Computed properties of MgHg3S2Te2 (P3m1)

This crystal was derived from MgZn3S2Te2 (P3m1; itself made from ZnS by substitution) by replacing Zn by Hg.

How was it computed?
We optimised the atoms and lattice with plane-wave PBE in VASP, keeping the symmetry. We then ran the hybrid PBE0 (VASP) on the result. For comparison we relaxed it with the machine-learned potential PET-OMAD-S and r2SCAN (VASP).

Computing times, on virtual CPUs of a shared server
Method | k-points | One run
PBE (VASP) | 7×7×2 | 81 s on 1 CPU
r2SCAN (VASP) | 7×7×2 | 5.7 min on 2 CPUs
PBE0 (VASP) | 4×4×1 | 11 min on 1 CPU
PET-OMAD-S | n/a | under 1 s on 1 CPU
One run is the wall time to compute the 8-atom cell from scratch, at fixed geometry with those k-points, plus any analysis of its bands, orbitals and charges, which differs between methods.

Spin-orbit coupling is left out of the properties listed below, though the crystal holds Hg and Te. The formation energy's elemental references include the S8 molecule.

What does the calculation predict?
Property | PBE | PBE0 | PET-OMAD-S | r2SCAN
Band gap (eV) | 0.00 | 0.66 | n/a | 0.00
Formation energy (eV/atom) | −0.399 | n/a | −0.413 | −0.489
Volume per atom (Å³) | 30.69 | n/a | 29.03 | 29.76
Bulk modulus (GPa) | 41 | n/a | 47 | n/a
Highest TO phonon at Γ (cm⁻¹) | 325 | n/a | 333 | n/a

It has no band gap in PBE.

What is known of its stability?
At 0 K, PBE finds no imaginary vibration at the zone centre, though PET-OMAD-S finds a vibration that is very soft or unstable.

Where are the atoms?
The crystal is trigonal, P3m1 (No. 156), with a = 4.430 Å, c = 14.446 Å. Its sites are Mg 1b (1/3, 2/3, 0.2494); S 1b (1/3, 2/3, 0.4198), 1a (0, 0, 0.2093); Hg 1c (2/3, 1/3, 0.7513), 1a (0, 0, 0.4714), 1a (0, 0, 0.0303); Te 1c (2/3, 1/3, 0.9482), 1a (0, 0, 0.6702). Mg has 4 S at 2.46 to 2.62 Å.